Relaxed structures: AgIn2

In AgIn2, every Ag atom was replaced by Zn, Pd or Au. Each began in the structure of AgIn2, and the atoms and the lattice relaxed within its symmetry.

AgIn2 (I4/mcm), relaxed in optB88-vdW (Quantum ESPRESSO) (doubtful: the k-mesh, or the interpolation on it, may be too coarse):
{"group": "I4/mcm", "cell": {"a": 6.94, "c": 5.813}, "sites": [["Ag", "4a", 0, 0, 0.25], ["In", "8h", 0.1547, 0.3453, 0.5]]}

AgIn2 (I4/mcm), relaxed in mBEEF (VASP) (doubtful: the k-mesh, or the interpolation on it, may be too coarse):
{"group": "I4/mcm", "cell": {"a": 6.844, "c": 5.697}, "sites": [["Ag", "4a", 0, 0, 0.25], ["In", "8h", 0.1565, 0.3435, 0.5]]}

AgIn2 (I4/mcm), relaxed in HISS+SOC (our DFT code) (doubtful: the k-mesh, or the interpolation on it, may be too coarse):
{"group": "I4/mcm", "cell": {"a": 6.927, "c": 5.595}, "sites": [["Ag", "4a", 0, 0, 0.25], ["In", "8h", 0.1551, 0.3449, 0]]}

AgIn2 (I4/mcm), relaxed in WC (SIESTA) (doubtful: the k-mesh, or the interpolation on it, may be too coarse):
{"group": "I4/mcm", "cell": {"a": 6.846, "c": 5.701}, "sites": [["Ag", "4a", 0, 0, 0.25], ["In", "8h", 0.1547, 0.3453, 0.5]]}

ZnIn2 (I4/mcm), relaxed in r2SCAN+SOC (our DFT code) (doubtful: the k-mesh, or the interpolation on it, may be too coarse):
{"group": "I4/mcm", "cell": {"a": 6.934, "c": 5.501}, "sites": [["In", "8h", 0.157, 0.343, 0], ["Zn", "4a", 0, 0, 0.25]]}

ZnIn2 (I4/mcm), relaxed in WC (SIESTA) (doubtful: the k-mesh, or the interpolation on it, may be too coarse):
{"group": "I4/mcm", "cell": {"a": 6.926, "c": 5.433}, "sites": [["In", "8h", 0.1564, 0.3436, 0], ["Zn", "4a", 0, 0, 0.25]]}

PdIn2 (I4/mcm), relaxed in optB88-vdW (Quantum ESPRESSO):
{"group": "I4/mcm", "cell": {"a": 6.635, "c": 5.746}, "sites": [["In", "8h", 0.165, 0.335, 0.5], ["Pd", "4a", 0, 0, 0.25]]}

PdIn2 (I4/mcm), relaxed in mBEEF (VASP):
{"group": "I4/mcm", "cell": {"a": 6.534, "c": 5.721}, "sites": [["In", "8h", 0.1697, 0.3303, 0.5], ["Pd", "4a", 0, 0, 0.25]]}

PdIn2 (I4/mcm), relaxed in r2SCAN+SOC (our DFT code):
{"group": "I4/mcm", "cell": {"a": 6.556, "c": 5.724}, "sites": [["In", "8h", 0.1678, 0.3322, 0.5], ["Pd", "4a", 0, 0, 0.25]]}

PdIn2 (I4/mcm), relaxed in HISS+SOC (our DFT code):
{"group": "I4/mcm", "cell": {"a": 6.509, "c": 5.781}, "sites": [["In", "8h", 0.1697, 0.3303, 0.5], ["Pd", "4a", 0, 0, 0.25]]}

PdIn2 (I4/mcm), relaxed in WC (SIESTA):
{"group": "I4/mcm", "cell": {"a": 6.6, "c": 5.63}, "sites": [["In", "8h", 0.1645, 0.3355, 0.5], ["Pd", "4a", 0, 0, 0.25]]}

AuIn2 (I4/mcm), relaxed in r2SCAN+SOC (our DFT code):
{"group": "I4/mcm", "cell": {"a": 6.772, "c": 5.771}, "sites": [["Au", "4a", 0, 0, 0.25], ["In", "8h", 0.154, 0.346, 0.5]]}

AuIn2 (I4/mcm), relaxed in WC (SIESTA):
{"group": "I4/mcm", "cell": {"a": 6.802, "c": 5.742}, "sites": [["Au", "4a", 0, 0, 0.25], ["In", "8h", 0.1533, 0.3467, 0.5]]}

ZnIn2 (I4/mcm), held on the lattice of AgIn2, relaxed in r2SCAN (our DFT code) (doubtful: the k-mesh, or the interpolation on it, may be too coarse):
{"group": "I4/mcm", "cell": {"a": 6.853, "c": 5.736}, "sites": [["In", "8h", 0.1583, 0.3417, 0.5], ["Zn", "4a", 0, 0, 0.25]]}

ZnIn2 (I4/mcm), held on the lattice of AgIn2, relaxed in PBEsol (our DFT code) (doubtful: the k-mesh, or the interpolation on it, may be too coarse):
{"group": "I4/mcm", "cell": {"a": 6.792, "c": 5.666}, "sites": [["In", "8h", 0.1581, 0.3419, 0.5], ["Zn", "4a", 0, 0, 0.25]]}

ZnIn2 (I4/mcm), held on the lattice of AgIn2, relaxed in r2SCAN+SOC (our DFT code) (doubtful: the k-mesh, or the interpolation on it, may be too coarse):
{"group": "I4/mcm", "cell": {"a": 6.852, "c": 5.725}, "sites": [["In", "8h", 0.1582, 0.3418, 0.5], ["Zn", "4a", 0, 0, 0.25]]}

ZnIn2 (I4/mcm), held on the lattice of AgIn2, relaxed in HSE06 (our DFT code) (doubtful: the k-mesh, or the interpolation on it, may be too coarse):
{"group": "I4/mcm", "cell": {"a": 6.96, "c": 5.618}, "sites": [["In", "8h", 0.1563, 0.3437, 0], ["Zn", "4a", 0, 0, 0.25]]}

ZnIn2 (I4/mcm), held on the lattice of AgIn2, relaxed in WC (SIESTA) (doubtful: the k-mesh, or the interpolation on it, may be too coarse):
{"group": "I4/mcm", "cell": {"a": 6.846, "c": 5.701}, "sites": [["In", "8h", 0.1578, 0.3422, 0.5], ["Zn", "4a", 0, 0, 0.25]]}
